Sr2ZnCd3Ge2Si2 (C2)

Sr2ZnCd3Ge2Si2 was modelled from SrZn2GeSi (I4mm) by replacing 75% of the Zn by Cd in an ordered pattern.

The geometry is from r2SCAN (our DFT code, 500 eV cutoff) under symmetry constraints. Values from PBEsol (our DFT code), the machine-learned potential PET-OMAD-S and SOGGA (VASP) follow a separate relaxation.

Computing times, on virtual CPUs of a shared AMD EPYC server
Method | k-points | One run
r2SCAN (our DFT code) | 6×6×5 | 3.5 min on 1 CPU
PBEsol (our DFT code) | 6×6×5 | 2.1 min on 1 CPU
SOGGA (VASP) | 6×6×5 | not given
r2SCAN+SOC (our DFT code) | 6×6×5 | 4 min on 2 CPUs
PET-OMAD-S | n/a | under 1 s on 1 CPU
One run is the wall time to compute the 10-atom cell from scratch, at fixed geometry with those k-points, plus any analysis of its bands, orbitals and charges, which differs between methods.

SOGGA is a GGA for solids, which keeps the gradient expansion to second order. The density of states is a broadened average over interpolated bands, and can be 20% or more from the value at the Fermi level itself.

{"space_group": "C2 (No. 5)", "abc_angstrom": [6.414, 10.837, 6.416], "angles": [90, 90.21, 90], "sites": [["Si", "4c", 0.2392, 0.1341, 0.739], ["Cd", "2a", 0, 0.0019, 0], ["Cd", "2b", 0, 0.502, 0.5], ["Cd", "2a", 0, 0.5013, 0], ["Zn", "2b", 0, 0.0035, 0.5], ["Ge", "4c", 0.2601, 0.3589, 0.7389], ["Sr", "4c", 0.2501, 0.2513, 0.2499]]}

Formation energy (eV/atom): r2SCAN gives −0.311, PBEsol gives −0.300, PET-OMAD-S gives −0.313, SOGGA gives −0.303
Volume per atom (Å³): r2SCAN gives 22.30, PBEsol gives 21.68, PET-OMAD-S gives 21.59, SOGGA gives 21.43
Density of states within 0.4 eV of E_F (states/eV per atom): r2SCAN gives 0.23, PBEsol gives 0.29, SOGGA gives 0.30

It has no band gap in r2SCAN.

At 0 K, r2SCAN finds no imaginary vibration at the zone centre, though PET-OMAD-S finds a vibration that is very soft or unstable.